Relaxed structures: In4GaAs2Sb3

In In4GaAs2Sb3, one In atom in 12 (site 3 of 4) was replaced by Mg, Sn or Hg. All runs used one cell of 30 atoms, in which the atoms and the lattice relaxed.

In4GaAs2Sb3 (Cm), relaxed in PBE (VASP):
{"group": "Cm", "cell": {"a": 7.816, "b": 4.514, "c": 18.66, "beta": 98.04}, "sites": [["As", "2a", 0.0496, 0.5, 0.6471], ["As", "2a", 0.2476, 0.5, 0.2443], ["Ga", "2a", 0.4025, 0, 0.209], ["In", "2a", 0.0017, 0, 0.0046], ["In", "2a", 0.097, 0.5, 0.7915], ["In", "2a", 0.2017, 0, 0.6033], ["In", "2a", 0.2963, 0.5, 0.3892], ["Sb", "2a", 0.1493, 0, 0.448], ["Sb", "2a", 0.3544, 0, 0.0626], ["Sb", "2a", 0.45, 0.5, 0.8504]]}

Mg substituting for In (site 3 of 4) in In4GaAs2Sb3 (Cm), 1 in 12, relaxed in PBE (VASP):
30
Lattice="-6.7346 -3.89 0.0065 -6.7331 3.8873 0.0129 2.2709 -1.3111 -18.4883" pbc="T T T"
In -6.712 -1.313 -18.41
In -2.221 -1.308 -18.417
In -4.462 2.576 -18.41
Sb -4.462 -2.609 -17.331
Sb -6.706 1.279 -17.324
Sb -2.217 1.28 -17.322
Ga -4.469 -2.606 -14.622
Ga -6.712 1.283 -14.616
Ga -2.227 1.285 -14.617
As -8.955 -0.012 -13.955
As -4.469 -0.016 -13.962
As 0.019 -0.011 -13.969
In -8.999 -0.026 -11.277
In -4.479 0.028 -11.283
In 0.042 -0.024 -11.29
Sb -6.719 -1.306 -10.17
Sb -2.23 -1.305 -10.177
Sb -4.473 2.582 -10.102
In -6.722 -1.305 -7.258
In -2.233 -1.304 -7.264
Mg -4.477 2.585 -7.237
As -4.475 -2.621 -6.547
As -6.702 1.296 -6.541
As -2.247 1.297 -6.548
In -4.488 -2.568 -3.903
In -6.755 1.281 -3.897
In -2.22 1.282 -3.903
Sb -8.989 -0.014 -2.761
Sb -4.484 0.014 -2.768
Sb 0.022 -0.013 -2.774

Sn substituting for In (site 3 of 4) in In4GaAs2Sb3 (Cm), 1 in 12, relaxed in PBE (VASP):
30
Lattice="-6.8017 -3.9154 -0.0014 -6.8117 3.9327 -0.0029 2.2647 -1.3075 -18.438" pbc="T T T"
In -6.811 -1.296 -18.335
In -2.273 -1.302 -18.334
In -4.544 2.623 -18.332
Sb -4.543 -2.605 -17.295
Sb -6.817 1.321 -17.296
Sb -2.276 1.314 -17.29
Ga -4.536 -2.609 -14.592
Ga -6.81 1.317 -14.593
Ga -2.279 1.316 -14.59
As -9.087 0.015 -13.946
As -4.546 0.014 -13.944
As 0.002 -0.001 -13.948
In -9.071 0.019 -11.274
In -4.542 -0.002 -11.272
In -0.014 0.008 -11.275
Sb -6.812 -1.295 -10.21
Sb -2.275 -1.302 -10.208
Sb -4.551 2.627 -10.208
In -6.8 -1.303 -7.361
In -2.261 -1.307 -7.36
Sn -4.535 2.619 -7.307
As -4.536 -2.576 -6.491
As -6.839 1.301 -6.492
As -2.233 1.289 -6.486
In -4.538 -2.612 -3.801
In -6.809 1.32 -3.802
In -2.271 1.311 -3.795
Sb -9.08 0.016 -2.762
Sb -4.543 0.007 -2.761
Sb -0.003 0.002 -2.753

Hg substituting for In (site 3 of 4) in In4GaAs2Sb3 (Cm), 1 in 12, relaxed in PBE (VASP):
30
Lattice="-6.748 -3.8991 0.005 -6.7453 3.8944 0.0099 2.2687 -1.3099 -18.5085" pbc="T T T"
In -6.732 -1.313 -18.425
In -2.231 -1.307 -18.43
In -4.475 2.584 -18.43
Sb -4.478 -2.613 -17.355
Sb -6.724 1.286 -17.35
Sb -2.228 1.286 -17.346
Ga -4.482 -2.611 -14.648
Ga -6.728 1.288 -14.643
Ga -2.235 1.29 -14.641
As -8.976 -0.01 -13.978
As -4.482 -0.015 -13.983
As 0.014 -0.008 -13.986
In -9.006 -0.018 -11.298
In -4.49 0.015 -11.303
In 0.024 -0.014 -11.306
Sb -6.736 -1.307 -10.183
Sb -2.239 -1.307 -10.188
Sb -4.485 2.589 -10.16
In -6.736 -1.307 -7.277
In -2.239 -1.307 -7.282
Hg -4.486 2.59 -7.296
As -4.486 -2.606 -6.534
As -6.734 1.289 -6.529
As -2.233 1.289 -6.536
In -4.498 -2.579 -3.888
In -6.763 1.286 -3.883
In -2.234 1.29 -3.889
Sb -9.006 -0.013 -2.759
Sb -4.495 0.012 -2.764
Sb 0.016 -0.009 -2.773
